Relaxed structures: Zr2IrRu3

Biaxial strain was applied to Zr2IrRu3 in the (0001) plane. Positive strain is tensile. Indices refer to the conventional cell of the ordered crystal (R-3m). On the cubic axes of the simpler crystal in which Ru and Ir aren't told apart, (0001) is of the type {111}. The atoms and the rest of the lattice relaxed, so that the only stress is the imposed one.

Zr2IrRu3 (R-3m), relaxed in rMS-RPBEl (VASP):
{"group": "R-3m", "cell": {"a": 5.14, "c": 12.915}, "sites": [["Ir", "3a", 0, 0, 0], ["Ru", "9d", 0, 0.5, 0.5], ["Zr", "6c", 0, 0, 0.3764]]}

Zr2IrRu3 (R-3m), -0.75% biaxial strain in the (0001) plane, relaxed in r2SCAN (VASP):
{"group": "R-3m", "cell": {"a": 5.102, "c": 13.076}, "sites": [["Ir", "3a", 0, 0, 0], ["Ru", "9d", 0, 0.5, 0.5], ["Zr", "6c", 0, 0, 0.3774]]}

Zr2IrRu3 (R-3m), -0.75% biaxial strain in the (0001) plane, relaxed in PBEsol (GPAW):
{"group": "R-3m", "cell": {"a": 5.07, "c": 12.928}, "sites": [["Ir", "3a", 0, 0, 0], ["Ru", "9d", 0, 0.5, 0.5], ["Zr", "6c", 0, 0, 0.3766]]}

Zr2IrRu3 (R-3m), -0.75% biaxial strain in the (0001) plane, relaxed in rMS-RPBEl (VASP):
{"group": "R-3m", "cell": {"a": 5.102, "c": 13.002}, "sites": [["Ir", "3a", 0, 0, 0], ["Ru", "9d", 0, 0.5, 0.5], ["Zr", "6c", 0, 0, 0.3769]]}

Zr2IrRu3 (R-3m), +0.75% biaxial strain in the (0001) plane, relaxed in r2SCAN (VASP):
{"group": "R-3m", "cell": {"a": 5.179, "c": 12.896}, "sites": [["Ir", "3a", 0, 0, 0], ["Ru", "9d", 0, 0.5, 0.5], ["Zr", "6c", 0, 0, 0.3762]]}

Zr2IrRu3 (R-3m), +0.75% biaxial strain in the (0001) plane, relaxed in PBEsol (GPAW):
{"group": "R-3m", "cell": {"a": 5.147, "c": 12.76}, "sites": [["Ir", "3a", 0, 0, 0], ["Ru", "9d", 0, 0.5, 0.5], ["Zr", "6c", 0, 0, 0.3758]]}

Zr2IrRu3 (R-3m), +0.75% biaxial strain in the (0001) plane, relaxed in rMS-RPBEl (VASP):
{"group": "R-3m", "cell": {"a": 5.179, "c": 12.829}, "sites": [["Ir", "3a", 0, 0, 0], ["Ru", "9d", 0, 0.5, 0.5], ["Zr", "6c", 0, 0, 0.3758]]}

Zr2IrRu3 (R-3m), +1.5% biaxial strain in the (0001) plane, relaxed in r2SCAN (VASP):
{"group": "R-3m", "cell": {"a": 5.217, "c": 12.808}, "sites": [["Ir", "3a", 0, 0, 0], ["Ru", "9d", 0, 0.5, 0.5], ["Zr", "6c", 0, 0, 0.3756]]}

Zr2IrRu3 (R-3m), +1.5% biaxial strain in the (0001) plane, relaxed in PBEsol (GPAW):
{"group": "R-3m", "cell": {"a": 5.185, "c": 12.677}, "sites": [["Ir", "3a", 0, 0, 0], ["Ru", "9d", 0, 0.5, 0.5], ["Zr", "6c", 0, 0, 0.3753]]}

Zr2IrRu3 (R-3m), +1.5% biaxial strain in the (0001) plane, relaxed in rMS-RPBEl (VASP):
{"group": "R-3m", "cell": {"a": 5.217, "c": 12.745}, "sites": [["Ir", "3a", 0, 0, 0], ["Ru", "9d", 0, 0.5, 0.5], ["Zr", "6c", 0, 0, 0.3753]]}

Zr2IrRu3 (R-3m), +1.5% biaxial strain in the (0001) plane, other dimensions held, relaxed in r2SCAN (VASP):
{"group": "R-3m", "cell": {"a": 5.217, "c": 12.985}, "sites": [["Ir", "3a", 0, 0, 0], ["Ru", "9d", 0, 0.5, 0.5], ["Zr", "6c", 0, 0, 0.3763]]}

Zr2IrRu3 (R-3m), +1.5% biaxial strain in the (0001) plane, other dimensions held, relaxed in PBEsol (GPAW):
{"group": "R-3m", "cell": {"a": 5.185, "c": 12.843}, "sites": [["Ir", "3a", 0, 0, 0], ["Ru", "9d", 0, 0.5, 0.5], ["Zr", "6c", 0, 0, 0.3758]]}

Zr2IrRu3 (R-3m), +1.5% biaxial strain in the (0001) plane, other dimensions held, relaxed in rMS-RPBEl (VASP):
{"group": "R-3m", "cell": {"a": 5.217, "c": 12.914}, "sites": [["Ir", "3a", 0, 0, 0], ["Ru", "9d", 0, 0.5, 0.5], ["Zr", "6c", 0, 0, 0.3759]]}
